YNi2Cu (R-3m)

The starting structure is a calculated one from the Alexandria database (agm003177949).

How was it computed?
VASP relaxed the cell in r2SCAN, with PBE PAW potentials (Ni, Cu, Y_sv), a 500 eV cutoff, Gaussian smearing of 0.1 eV. That geometry also served for the hybrid HSE06 (VASP). A copy was also relaxed with PBEsol (VASP) and the machine-learned potential PET-OMat-S.

Computing times, on virtual CPUs of a shared Intel Xeon server
Method | k-points | One run
r2SCAN (VASP) | 11×11×11 | not given
r2SCAN (GPAW) | 11×11×11 | 3.7 min on 8 CPUs
PBEsol (VASP) | 11×11×11 | not given
HSE06 (VASP) | 10×10×10 | not given
PET-OMat-S | n/a | under 1 s on 1 CPU
One run is the wall time to compute the 4-atom cell from scratch, at fixed geometry with those k-points, plus any analysis of its bands, orbitals and charges, which differs between methods. HSE06 (VASP) takes its exact exchange from every second k-point along each axis.

The properties listed below are for a state with no moment on Ni. The Fermi velocity is from interpolated bands, which at times puts it 10 to 20% too low. HSE06 tends to make a metal's bands too wide and its moments too large, so a GGA is often nearer to measurement. The density of states is a broadened average over interpolated bands, and can be 20% or more from the value at the Fermi level itself.

Where are the atoms?
The crystal is trigonal (R-3m). Its primitive cell in POSCAR format:
YNi2Cu
1.0
2.0271 3.511 0
-2.0271 3.511 0
0 -2.3407 4.477
Ni Cu Y
2 1 1
Direct
0.1982 0.1982 0.5947
0.8018 0.8018 0.4053
0.5 0.5 0.5
0 0 0

What does the calculation predict?
Formation energy (eV/atom): r2SCAN gives −0.253, PBEsol gives −0.263, PET-OMat-S gives −0.271
Volume per atom (Å³): r2SCAN gives 15.93, PBEsol gives 15.56, PET-OMat-S gives 16.11
Bulk modulus (GPa): PET-OMat-S gives 96
Density of states at E_F (states/eV per atom): r2SCAN gives 0.50, HSE06 gives 0.34, PBEsol gives 0.52
Highest phonon at Γ (cm⁻¹): PBEsol gives 288, PET-OMat-S gives 270
Mean Fermi velocity (10⁵ m/s): r2SCAN gives 4.8, HSE06 gives 6.6, PBEsol gives 4.5

It has no band gap in r2SCAN. It has none in HSE06 either.

What is known of its stability?
At 0 K, PBEsol finds no imaginary vibration at the zone centre.